RuAgCu2 (R3m)

This crystal was modelled from RuNiCu2 (R3m; itself made from Ni by substitution) by replacing Ni by Ag.

VASP relaxed the cell in PBE, with PBE PAW potentials (Cu, Ru_pv, Ag), a 500 eV cutoff, Gaussian smearing of 0.1 eV. A copy was also relaxed with the machine-learned potential PET-OMat-S.

Computing times, on virtual CPUs of a shared server
Method | k-points | One run
PBE (VASP) | 17×17×17 | 3.2 min on 2 CPUs
LAK (VASP) | 17×17×17 | 6.7 min on 4 CPUs
PET-OMat-S | n/a | under 1 s on 1 CPU
One run is the wall time to compute the 4-atom cell from scratch, at fixed geometry with those k-points, plus any analysis of its bands, orbitals and charges, which differs between methods.

The plasma energy is the unscreened one, from the bands' slopes on the Fermi surface, which was sampled on a fine grid of its own, and not on the k-mesh. It is not the plasmon's energy, which is shifted by transitions between bands. Among metals that have been measured, Drude fits to optical data mostly come within 10% of such values for simple and noble metals. They are up to about 40% lower for transition metals and their compounds, and lower still for strongly correlated ones. The mean over directions is a root mean square. The product ρλ of resistivity and mean free path follows from the Fermi surface alone, which was sampled on a fine grid of its own, and not on the k-mesh. It assumes one mean free path λ for all electrons, and gives neither ρ nor λ by itself. The smaller it is, the less resistivity a thin film's or wire's surfaces add. As a guide to real films it is rough: among metals that have been measured, fits to resistivity against thickness match it for some, and are larger for most, at times tenfold. The mean over directions is a harmonic one, and can be far from the value in any one direction: here the values in the basal plane and along c differ by a factor of up to 1.5.

data_RuAgCu2
_symmetry_space_group_name_H-M 'R3m'
_symmetry_Int_Tables_number 160
_cell_length_a 2.697
_cell_length_b 2.697
_cell_length_c 26.642
_cell_angle_alpha 90
_cell_angle_beta 90
_cell_angle_gamma 120
loop_
_atom_site_label
_atom_site_fract_x
_atom_site_fract_y
_atom_site_fract_z
Ag1 0 0 0.5028
Cu1 0 0 0.9978
Cu2 0 0 0.2552
Ru1 0 0 0.7442

Formation energy (eV/atom): PBE gives 0.265, PET-OMat-S gives 0.263
Volume per atom (Å³): PBE gives 13.99, PET-OMat-S gives 13.89
Drude plasma energy (mean over directions), in eV: PBE gives 6.30
Resistivity times mean free path, ρλ (mean over directions), in 10⁻¹⁶ Ω m²: PBE gives 7.25

It has no band gap in PBE, and the states at the Fermi level are mainly Ru d.

At 0 K, PET-OMat-S finds no imaginary vibration in a supercell of 64 atoms. In PBE it is unstable against its elements.